Relaxed structures: SrTiO3

A uniaxial stress strained SrTiO3 along [001]. Positive strain is tensile. Indices refer to the conventional cell of the ordered crystal (Pm-3m). The atoms and the rest of the lattice relaxed, so that the only stress is the imposed one.

SrTiO3 (Pm-3m), +3% uniaxial strain along [001], relaxed in PBE (GPAW):
{"group": "P4/mmm", "cell": {"a": 3.916, "c": 4.061}, "sites": [["O", "1b", 0, 0, 0.5], ["O", "2f", 0, 0.5, 0], ["Sr", "1d", 0.5, 0.5, 0.5], ["Ti", "1a", 0, 0, 0]]}

SrTiO3 (Pm-3m), +3% uniaxial strain along [001], other dimensions held, relaxed in PBE (GPAW):
{"group": "P4/mmm", "cell": {"a": 3.942, "c": 4.061}, "sites": [["O", "1b", 0, 0, 0.5], ["O", "2f", 0, 0.5, 0], ["Sr", "1d", 0.5, 0.5, 0.5], ["Ti", "1a", 0, 0, 0]]}
